MgBeHg2S4 (I-42m)

This crystal was derived from MgCdHg2S4 (I-42m) by replacing Cd by Be.

HSE06: hybrid DFT (our DFT code), gave the structure
r2SCAN: meta-GGA DFT (our DFT code), relaxed for itself
PET-OMAD-S: machine-learned potential, relaxed for itself
GLLB-SC: DFT with a model potential (GPAW), at the HSE06 geometry

Computing times, on virtual CPUs of a shared AMD EPYC server
Method | k-points | One run
HSE06 (our DFT code) | 4×4×4 | 55 s on 2 CPUs
r2SCAN (our DFT code) | 6×6×6 | 48 s on 1 CPU
GLLB-SC (GPAW) | 6×6×6 | not given
TASK (VASP) | 6×6×6 | not given
HISS (our DFT code) | 3×3×3 | 56 s on 1 CPU
PET-OMAD-S | n/a | under 1 s on 1 CPU
One run is the wall time to compute the 8-atom cell from scratch, at fixed geometry with those k-points, plus any analysis of its bands, orbitals and charges, which differs between methods. Semilocal runs correct the energies, forces and stresses of HSE06 (our DFT code) and HISS (our DFT code) for a coarse k-mesh, and a single run's time leaves them out.

Spin-orbit coupling is left out of the properties listed below, though the crystal holds Hg. The formation energy's elemental references include the S8 molecule.

The crystal is tetragonal (I-42m). Its primitive cell in extended XYZ format, in Å:
8
Lattice="-2.7981 2.7981 5.5279 2.7981 -2.7981 5.5279 2.7981 2.7981 -5.5279" pbc="T T T"
Mg 0 0 0
S -1.259 1.259 6.702
S 1.259 1.259 4.354
S 1.259 -1.259 6.702
S 1.539 1.539 -1.174
Be 0 0 5.528
Hg 2.798 0 2.764
Hg 0 2.798 2.764

Mg has 4 S at 2.47 Å; Be has 4 S at 2.13 Å; Hg has 4 S at 2.55 Å.

Property | Method and value
Band gap (eV) | HSE06 gives 2.09, r2SCAN gives 1.50, GLLB-SC gives 2.28
Formation energy (eV/atom) | HSE06 gives −0.779, r2SCAN gives −0.805, PET-OMAD-S gives −0.700
Volume per atom (Å³) | HSE06 gives 21.64, r2SCAN gives 21.72, PET-OMAD-S gives 21.21
Bulk modulus (GPa) | PET-OMAD-S gives 65
Harmonic-mean electron mass (m_e) | r2SCAN gives 0.181, GLLB-SC gives 0.199
Harmonic-mean hole mass (m_e) | r2SCAN gives 0.38, GLLB-SC gives 0.43
Shear modulus (GPa) | PET-OMAD-S gives 22
Debye temperature from elasticity (K) | PET-OMAD-S gives 244

In HSE06 the gap is direct.

At 0 K, HSE06 finds no imaginary vibration at the zone centre.